Relaxed structures: V3B4

A uniaxial stress strained V3B4 along [100]. Positive strain is tensile. The atoms and the rest of the lattice relaxed, so that the only stress is the imposed one.

V3B4 (Immm), relaxed in SOGGA11 (VASP):
{"group": "Immm", "cell": {"a": 3.004, "b": 3.126, "c": 13.362}, "sites": [["B", "4i", 0, 0, 0.4346], ["B", "4j", 0, 0.5, 0.1348], ["V", "2a", 0, 0, 0], ["V", "4j", 0, 0.5, 0.3126]]}

V3B4 (Immm), relaxed in HISS (our DFT code):
{"group": "Immm", "cell": {"a": 2.943, "b": 2.986, "c": 13.003}, "sites": [["B", "4i", 0, 0, 0.4346], ["B", "4j", 0, 0.5, 0.1375], ["V", "2a", 0, 0, 0], ["V", "4j", 0, 0.5, 0.3122]]}

V3B4 (Immm), relaxed in LDA (SIESTA):
{"group": "Immm", "cell": {"a": 2.947, "b": 2.989, "c": 13.062}, "sites": [["B", "4i", 0, 0, 0.4343], ["B", "4j", 0, 0.5, 0.1373], ["V", "2a", 0, 0, 0], ["V", "4j", 0, 0.5, 0.3123]]}

V3B4 (Immm), -2% uniaxial strain along [100], relaxed in r2SCAN (our DFT code):
{"group": "Immm", "cell": {"a": 2.909, "b": 3.041, "c": 13.179}, "sites": [["B", "4i", 0, 0, 0.4346], ["B", "4j", 0, 0.5, 0.137], ["V", "2a", 0, 0, 0], ["V", "4j", 0, 0.5, 0.3126]]}

V3B4 (Immm), -2% uniaxial strain along [100], relaxed in PBEsol (our DFT code):
{"group": "Immm", "cell": {"a": 2.9, "b": 3.022, "c": 13.145}, "sites": [["B", "4i", 0, 0, 0.4345], ["B", "4j", 0, 0.5, 0.1373], ["V", "2a", 0, 0, 0], ["V", "4j", 0, 0.5, 0.3125]]}

V3B4 (Immm), -2% uniaxial strain along [100], relaxed in SOGGA11 (VASP):
{"group": "Immm", "cell": {"a": 2.944, "b": 3.143, "c": 13.393}, "sites": [["B", "4i", 0, 0, 0.4347], ["B", "4j", 0, 0.5, 0.135], ["V", "2a", 0, 0, 0], ["V", "4j", 0, 0.5, 0.3126]]}

V3B4 (Immm), -2% uniaxial strain along [100], relaxed in HISS (our DFT code):
{"group": "Immm", "cell": {"a": 2.885, "b": 3.0, "c": 13.031}, "sites": [["B", "4i", 0, 0, 0.4347], ["B", "4j", 0, 0.5, 0.1379], ["V", "2a", 0, 0, 0], ["V", "4j", 0, 0.5, 0.3123]]}

V3B4 (Immm), -1% uniaxial strain along [100], relaxed in r2SCAN (our DFT code):
{"group": "Immm", "cell": {"a": 2.938, "b": 3.033, "c": 13.166}, "sites": [["B", "4i", 0, 0, 0.4345], ["B", "4j", 0, 0.5, 0.1369], ["V", "2a", 0, 0, 0], ["V", "4j", 0, 0.5, 0.3126]]}

V3B4 (Immm), -1% uniaxial strain along [100], relaxed in PBEsol (our DFT code):
{"group": "Immm", "cell": {"a": 2.93, "b": 3.013, "c": 13.132}, "sites": [["B", "4i", 0, 0, 0.4344], ["B", "4j", 0, 0.5, 0.1371], ["V", "2a", 0, 0, 0], ["V", "4j", 0, 0.5, 0.3124]]}

V3B4 (Immm), -1% uniaxial strain along [100], relaxed in SOGGA11 (VASP):
{"group": "Immm", "cell": {"a": 2.974, "b": 3.134, "c": 13.377}, "sites": [["B", "4i", 0, 0, 0.4347], ["B", "4j", 0, 0.5, 0.1348], ["V", "2a", 0, 0, 0], ["V", "4j", 0, 0.5, 0.3126]]}

V3B4 (Immm), -1% uniaxial strain along [100], relaxed in HISS (our DFT code):
{"group": "Immm", "cell": {"a": 2.914, "b": 2.993, "c": 13.017}, "sites": [["B", "4i", 0, 0, 0.4346], ["B", "4j", 0, 0.5, 0.1377], ["V", "2a", 0, 0, 0], ["V", "4j", 0, 0.5, 0.3123]]}

V3B4 (Immm), +1% uniaxial strain along [100], relaxed in r2SCAN (our DFT code):
{"group": "Immm", "cell": {"a": 2.998, "b": 3.018, "c": 13.142}, "sites": [["B", "4i", 0, 0, 0.4344], ["B", "4j", 0, 0.5, 0.1366], ["V", "2a", 0, 0, 0], ["V", "4j", 0, 0.5, 0.3125]]}

V3B4 (Immm), +1% uniaxial strain along [100], relaxed in PBEsol (our DFT code):
{"group": "Immm", "cell": {"a": 2.989, "b": 2.997, "c": 13.108}, "sites": [["B", "4i", 0, 0, 0.4343], ["B", "4j", 0, 0.5, 0.1367], ["V", "2a", 0, 0, 0], ["V", "4j", 0, 0.5, 0.3123]]}

V3B4 (Immm), +1% uniaxial strain along [100], relaxed in SOGGA11 (VASP):
{"group": "Immm", "cell": {"a": 3.034, "b": 3.119, "c": 13.348}, "sites": [["B", "4i", 0, 0, 0.4346], ["B", "4j", 0, 0.5, 0.1347], ["V", "2a", 0, 0, 0], ["V", "4j", 0, 0.5, 0.3125]]}

V3B4 (Immm), +1% uniaxial strain along [100], relaxed in HISS (our DFT code):
{"group": "Immm", "cell": {"a": 2.973, "b": 2.979, "c": 12.992}, "sites": [["B", "4i", 0, 0, 0.4345], ["B", "4j", 0, 0.5, 0.1373], ["V", "2a", 0, 0, 0], ["V", "4j", 0, 0.5, 0.3122]]}

V3B4 (Immm), +2% uniaxial strain along [100], relaxed in r2SCAN (our DFT code):
{"group": "Immm", "cell": {"a": 3.011, "b": 3.027, "c": 13.131}, "sites": [["B", "4i", 0, 0, 0.4343], ["B", "4j", 0, 0.5, 0.3636], ["V", "2a", 0, 0, 0], ["V", "4j", 0, 0.5, 0.1876]]}

V3B4 (Immm), +2% uniaxial strain along [100], relaxed in PBEsol (our DFT code):
{"group": "Immm", "cell": {"a": 2.989, "b": 3.019, "c": 13.097}, "sites": [["B", "4i", 0, 0, 0.4342], ["B", "4j", 0, 0.5, 0.3634], ["V", "2a", 0, 0, 0], ["V", "4j", 0, 0.5, 0.1877]]}

V3B4 (Immm), +2% uniaxial strain along [100], relaxed in SOGGA11 (VASP):
{"group": "Immm", "cell": {"a": 3.064, "b": 3.112, "c": 13.335}, "sites": [["B", "4i", 0, 0, 0.4346], ["B", "4j", 0, 0.5, 0.1347], ["V", "2a", 0, 0, 0], ["V", "4j", 0, 0.5, 0.3125]]}

V3B4 (Immm), +2% uniaxial strain along [100], relaxed in HSE06 (our DFT code):
{"group": "Immm", "cell": {"a": 2.988, "b": 3.016, "c": 13.052}, "sites": [["B", "4i", 0, 0, 0.4344], ["B", "4j", 0, 0.5, 0.3629], ["V", "2a", 0, 0, 0], ["V", "4j", 0, 0.5, 0.1878]]}

V3B4 (Immm), +2% uniaxial strain along [100], relaxed in HISS (our DFT code):
{"group": "Immm", "cell": {"a": 2.972, "b": 3.002, "c": 12.981}, "sites": [["B", "4i", 0, 0, 0.4345], ["B", "4j", 0, 0.5, 0.3628], ["V", "2a", 0, 0, 0], ["V", "4j", 0, 0.5, 0.1879]]}

V3B4 (Immm), +2% uniaxial strain along [100], relaxed in LDA (SIESTA):
{"group": "Immm", "cell": {"a": 2.973, "b": 3.006, "c": 13.037}, "sites": [["B", "4i", 0, 0, 0.4342], ["B", "4j", 0, 0.5, 0.3631], ["V", "2a", 0, 0, 0], ["V", "4j", 0, 0.5, 0.1879]]}

V3B4 (Immm), +2% uniaxial strain along [100], other dimensions held, relaxed in r2SCAN (our DFT code):
{"group": "Immm", "cell": {"a": 3.025, "b": 3.027, "c": 13.154}, "sites": [["B", "4i", 0, 0, 0.4343], ["B", "4j", 0, 0.5, 0.3635], ["V", "2a", 0, 0, 0], ["V", "4j", 0, 0.5, 0.1875]]}

V3B4 (Immm), +2% uniaxial strain along [100], other dimensions held, relaxed in PBEsol (our DFT code):
{"group": "Immm", "cell": {"a": 3.005, "b": 3.019, "c": 13.119}, "sites": [["B", "4i", 0, 0, 0.4342], ["B", "4j", 0, 0.5, 0.3634], ["V", "2a", 0, 0, 0], ["V", "4j", 0, 0.5, 0.1876]]}

V3B4 (Immm), +2% uniaxial strain along [100], other dimensions held, relaxed in SOGGA11 (VASP):
{"group": "Immm", "cell": {"a": 3.064, "b": 3.126, "c": 13.362}, "sites": [["B", "4i", 0, 0, 0.4346], ["B", "4j", 0, 0.5, 0.1347], ["V", "2a", 0, 0, 0], ["V", "4j", 0, 0.5, 0.3126]]}

V3B4 (Immm), +2% uniaxial strain along [100], other dimensions held, relaxed in HISS (our DFT code):
{"group": "Immm", "cell": {"a": 2.986, "b": 3.002, "c": 13.003}, "sites": [["B", "4i", 0, 0, 0.4345], ["B", "4j", 0, 0.5, 0.3628], ["V", "2a", 0, 0, 0], ["V", "4j", 0, 0.5, 0.1878]]}
